Relaxed structures: Ir5Pt

In Ir5Pt, every Pt atom was replaced by Ni, Pd or Ag. Each began in the structure of Ir5Pt, and the atoms and the lattice relaxed within its symmetry.

Ir5Pt (P4/mmm), relaxed in PBEsol (VASP):
{"group": "P4/mmm", "cell": {"a": 2.716, "c": 11.584}, "sites": [["Ir", "1a", 0, 0, 0], ["Ir", "2g", 0, 0, 0.3276], ["Ir", "2h", 0.5, 0.5, 0.1664], ["Pt", "1d", 0.5, 0.5, 0.5]]}

Ir5Pt (P4/mmm), relaxed in GAM (VASP):
{"group": "P4/mmm", "cell": {"a": 2.737, "c": 11.672}, "sites": [["Ir", "1a", 0, 0, 0], ["Ir", "2g", 0, 0, 0.327], ["Ir", "2h", 0.5, 0.5, 0.1659], ["Pt", "1d", 0.5, 0.5, 0.5]]}

Ir5Ni (P4/mmm), relaxed in r2SCAN (VASP):
{"group": "P4/mmm", "cell": {"a": 2.715, "c": 11.139}, "sites": [["Ir", "1a", 0, 0, 0], ["Ir", "2g", 0, 0, 0.345], ["Ir", "2h", 0.5, 0.5, 0.1741], ["Ni", "1d", 0.5, 0.5, 0.5]]}

Ir5Ni (P4/mmm), relaxed in GAM (VASP):
{"group": "P4/mmm", "cell": {"a": 2.721, "c": 11.163}, "sites": [["Ir", "1a", 0, 0, 0], ["Ir", "2g", 0, 0, 0.3438], ["Ir", "2h", 0.5, 0.5, 0.1737], ["Ni", "1d", 0.5, 0.5, 0.5]]}

Ir5Pd (P4/mmm), relaxed in PBEsol (VASP):
{"group": "P4/mmm", "cell": {"a": 2.714, "c": 11.533}, "sites": [["Ir", "1a", 0, 0, 0], ["Ir", "2g", 0, 0, 0.3286], ["Ir", "2h", 0.5, 0.5, 0.1674], ["Pd", "1d", 0.5, 0.5, 0.5]]}

Ir5Pd (P4/mmm), relaxed in GAM (VASP):
{"group": "P4/mmm", "cell": {"a": 2.735, "c": 11.671}, "sites": [["Ir", "1a", 0, 0, 0], ["Ir", "2g", 0, 0, 0.3264], ["Ir", "2h", 0.5, 0.5, 0.1661], ["Pd", "1d", 0.5, 0.5, 0.5]]}

Ir5Ag (P4/mmm), relaxed in GAM (VASP):
{"group": "P4/mmm", "cell": {"a": 2.74, "c": 11.977}, "sites": [["Ag", "1d", 0.5, 0.5, 0.5], ["Ir", "1a", 0, 0, 0], ["Ir", "2g", 0, 0, 0.3166], ["Ir", "2h", 0.5, 0.5, 0.1623]]}

Ir5Ni (P4/mmm), held on the lattice of Ir5Pt, relaxed in r2SCAN (VASP):
{"group": "P4/mmm", "cell": {"a": 2.73, "c": 11.649}, "sites": [["Ir", "1a", 0, 0, 0], ["Ir", "2g", 0, 0, 0.3405], ["Ir", "2h", 0.5, 0.5, 0.1726], ["Ni", "1d", 0.5, 0.5, 0.5]]}

Ir5Ni (P4/mmm), held on the lattice of Ir5Pt, relaxed in PBEsol (VASP):
{"group": "P4/mmm", "cell": {"a": 2.716, "c": 11.584}, "sites": [["Ir", "1a", 0, 0, 0], ["Ir", "2g", 0, 0, 0.3399], ["Ir", "2h", 0.5, 0.5, 0.1724], ["Ni", "1d", 0.5, 0.5, 0.5]]}

Ir5Ni (P4/mmm), held on the lattice of Ir5Pt, relaxed in GAM (VASP):
{"group": "P4/mmm", "cell": {"a": 2.737, "c": 11.672}, "sites": [["Ir", "1a", 0, 0, 0], ["Ir", "2g", 0, 0, 0.339], ["Ir", "2h", 0.5, 0.5, 0.1717], ["Ni", "1d", 0.5, 0.5, 0.5]]}
